Relaxed structures: Cr5Ge3

In Cr5Ge3, every Cr atom was replaced by Mn or Fe. Each began in the structure of Cr5Ge3, and the atoms and the lattice relaxed within its symmetry.

Cr5Ge3 (I4/mcm), relaxed in r2SCAN (VASP):
{"group": "I4/mcm", "cell": {"a": 9.23, "c": 4.664}, "sites": [["Cr", "4b", 0, 0.5, 0.25], ["Cr", "16k", 0.0798, 0.2358, 0], ["Ge", "4a", 0, 0, 0.25], ["Ge", "8h", 0.1658, 0.3342, 0.5]]}

Cr5Ge3 (I4/mcm), relaxed in PBEsol (VASP):
{"group": "I4/mcm", "cell": {"a": 9.199, "c": 4.643}, "sites": [["Cr", "4b", 0, 0.5, 0.25], ["Cr", "16k", 0.0786, 0.2351, 0], ["Ge", "4a", 0, 0, 0.25], ["Ge", "8h", 0.1665, 0.3335, 0.5]]}

Mn5Ge3 (I4/mcm), spin-polarized, relaxed in PBEsol (VASP):
{"group": "I4/mcm", "cell": {"a": 9.142, "c": 4.739}, "sites": [["Ge", "4a", 0, 0, 0.25], ["Ge", "8h", 0.1644, 0.3356, 0.5], ["Mn", "4b", 0, 0.5, 0.25], ["Mn", "16k", 0.0763, 0.226, 0]]}

Fe5Ge3 (I4/mcm), spin-polarized, relaxed in PBEsol (VASP):
{"group": "I4/mcm", "cell": {"a": 9.034, "c": 4.716}, "sites": [["Fe", "4b", 0, 0.5, 0.25], ["Fe", "16k", 0.0772, 0.2266, 0], ["Ge", "4a", 0, 0, 0.25], ["Ge", "8h", 0.1643, 0.3357, 0.5]]}
